Relaxed structures: ZrCuSn

Biaxial strain was applied to ZrCuSn in the (0001) plane. Positive strain is tensile. The atoms and the rest of the lattice relaxed, so that the only stress is the imposed one.

ZrCuSn (P63mc), relaxed in LDA (CP2K):
{"group": "P6_3mc", "cell": {"a": 4.377, "c": 6.457}, "sites": [["Cu", "2b", "1/3", "2/3", 0.1889], ["Sn", "2b", "1/3", "2/3", 0.7602], ["Zr", "2a", 0, 0, 0.0025]]}

ZrCuSn (P63mc), +0.5% biaxial strain in the (0001) plane, relaxed in r2SCAN (our DFT code):
{"group": "P6_3mc", "cell": {"a": 4.477, "c": 6.529}, "sites": [["Cu", "2b", "1/3", "2/3", 0.1887], ["Sn", "2b", "1/3", "2/3", 0.76], ["Zr", "2a", 0, 0, 0.003]]}

ZrCuSn (P63mc), +0.5% biaxial strain in the (0001) plane, relaxed in PBEsol (our DFT code):
{"group": "P6_3mc", "cell": {"a": 4.445, "c": 6.439}, "sites": [["Cu", "2b", "1/3", "2/3", 0.1939], ["Sn", "2b", "1/3", "2/3", 0.7578], ["Zr", "2a", 0, 0, 0.4999]]}

ZrCuSn (P63mc), +0.5% biaxial strain in the (0001) plane, relaxed in HSE06 (our DFT code):
{"group": "P6_3mc", "cell": {"a": 4.481, "c": 6.503}, "sites": [["Cu", "2b", "1/3", "2/3", 0.1982], ["Sn", "2b", "1/3", "2/3", 0.7556], ["Zr", "2a", 0, 0, 0.4979]]}

ZrCuSn (P63mc), +1% biaxial strain in the (0001) plane, relaxed in r2SCAN (our DFT code):
{"group": "P6_3mc", "cell": {"a": 4.499, "c": 6.502}, "sites": [["Cu", "2b", "1/3", "2/3", 0.189], ["Sn", "2b", "1/3", "2/3", 0.7596], ["Zr", "2a", 0, 0, 0.0029]]}

ZrCuSn (P63mc), +1% biaxial strain in the (0001) plane, relaxed in PBEsol (our DFT code):
{"group": "P6_3mc", "cell": {"a": 4.467, "c": 6.411}, "sites": [["Cu", "2b", "1/3", "2/3", 0.1944], ["Sn", "2b", "1/3", "2/3", 0.7574], ["Zr", "2a", 0, 0, 0.4998]]}

ZrCuSn (P63mc), +1% biaxial strain in the (0001) plane, relaxed in HSE06 (our DFT code):
{"group": "P6_3mc", "cell": {"a": 4.503, "c": 6.479}, "sites": [["Cu", "2b", "1/3", "2/3", 0.1986], ["Sn", "2b", "1/3", "2/3", 0.7552], ["Zr", "2a", 0, 0, 0.4978]]}

ZrCuSn (P63mc), +1.5% biaxial strain in the (0001) plane, relaxed in r2SCAN (our DFT code):
{"group": "P6_3mc", "cell": {"a": 4.521, "c": 6.476}, "sites": [["Cu", "2b", "1/3", "2/3", 0.1894], ["Sn", "2b", "1/3", "2/3", 0.7593], ["Zr", "2a", 0, 0, 0.0029]]}

ZrCuSn (P63mc), +1.5% biaxial strain in the (0001) plane, relaxed in PBEsol (our DFT code):
{"group": "P6_3mc", "cell": {"a": 4.489, "c": 6.384}, "sites": [["Cu", "2b", "1/3", "2/3", 0.195], ["Sn", "2b", "1/3", "2/3", 0.7569], ["Zr", "2a", 0, 0, 0.4997]]}

ZrCuSn (P63mc), +1.5% biaxial strain in the (0001) plane, relaxed in HSE06 (our DFT code):
{"group": "P6_3mc", "cell": {"a": 4.526, "c": 6.456}, "sites": [["Cu", "2b", "1/3", "2/3", 0.1991], ["Sn", "2b", "1/3", "2/3", 0.7549], ["Zr", "2a", 0, 0, 0.4977]]}

ZrCuSn (P63mc), +1.5% biaxial strain in the (0001) plane, relaxed in LDA (CP2K):
{"group": "P6_3mc", "cell": {"a": 4.442, "c": 6.371}, "sites": [["Cu", "2b", "1/3", "2/3", 0.1901], ["Sn", "2b", "1/3", "2/3", 0.759], ["Zr", "2a", 0, 0, 0.0025]]}

ZrCuSn (P63mc), +1.5% biaxial strain in the (0001) plane, other dimensions held, relaxed in r2SCAN (our DFT code):
{"group": "P6_3mc", "cell": {"a": 4.521, "c": 6.556}, "sites": [["Cu", "2b", "1/3", "2/3", 0.1861], ["Sn", "2b", "1/3", "2/3", 0.7608], ["Zr", "2a", 0, 0, 0.0047]]}

ZrCuSn (P63mc), +1.5% biaxial strain in the (0001) plane, other dimensions held, relaxed in PBEsol (our DFT code):
{"group": "P6_3mc", "cell": {"a": 4.489, "c": 6.468}, "sites": [["Cu", "2b", "1/3", "2/3", 0.1919], ["Sn", "2b", "1/3", "2/3", 0.7585], ["Zr", "2a", 0, 0, 0.0013]]}

ZrCuSn (P63mc), +1.5% biaxial strain in the (0001) plane, other dimensions held, relaxed in HSE06 (our DFT code):
{"group": "P6_3mc", "cell": {"a": 4.526, "c": 6.528}, "sites": [["Cu", "2b", "1/3", "2/3", 0.1968], ["Sn", "2b", "1/3", "2/3", 0.756], ["Zr", "2a", 0, 0, 0.4988]]}
